Computed properties of PbSnSTe (Pmm2)

The starting structure is that of PbS (Pmmn), with 1/2 of the Pb replaced by Sn and 1/2 of the S replaced by Te in one ordered arrangement.

The geometry is from PBEsol (our DFT code, 420 eV cutoff) under symmetry constraints. Values from the machine-learned potential PET-OMAD-S follow a separate relaxation.

Computing times, on virtual CPUs of a shared Intel Xeon (Granite Rapids) server
Method | k-points | One run
PBEsol (our DFT code) | 9×6×9 | 1.8 min on 1 CPU
SCAN (VASP) | 9×6×9 | not given
PET-OMAD-S | n/a | under 1 s on 1 CPU
One run is the wall time to compute the 4-atom cell from scratch, at fixed geometry with those k-points, plus any analysis of its bands, orbitals and charges, which differs between methods.

A machine-learned potential finds that this structure, once disturbed, distorts and gains at least 31 meV per atom. The formation energy's elemental references include the S8 molecule.

data_PbSnSTe
_symmetry_space_group_name_H-M 'Pmm2'
_symmetry_Int_Tables_number 25
_cell_length_a 4.31
_cell_length_b 6.135
_cell_length_c 4.408
_cell_angle_alpha 90
_cell_angle_beta 90
_cell_angle_gamma 90
loop_
_atom_site_label
_atom_site_fract_x
_atom_site_fract_y
_atom_site_fract_z
S1 0 0.5 0.2359
Sn1 0 0 0.2348
Te1 0.5 0 0.7124
Pb1 0.5 0.5 0.8169

Sn has 2 S at 3.07 and 4 Te at 3.01 to 3.15 Å.

Property | PBEsol | PET-OMAD-S
Formation energy (eV/atom) | −0.350 | −0.355
Volume per atom (Å³) | 29.15 | 29.19
Highest TO phonon at Γ (cm⁻¹) | 148 | 143

It has no band gap in PBEsol.

The polar vibrations of monochalcogenides of Ge, Sn or Pb are sensitive to the pseudopotential, the basis and, with a narrow gap or none, the k-mesh. Under one functional, two programs can differ on them by tens of cm⁻¹, and even on whether the cell is stable, so a difference between methods needn't come from the functional. At 0 K, PBEsol finds it unstable, with imaginary vibration at the zone centre (down to 115i cm⁻¹).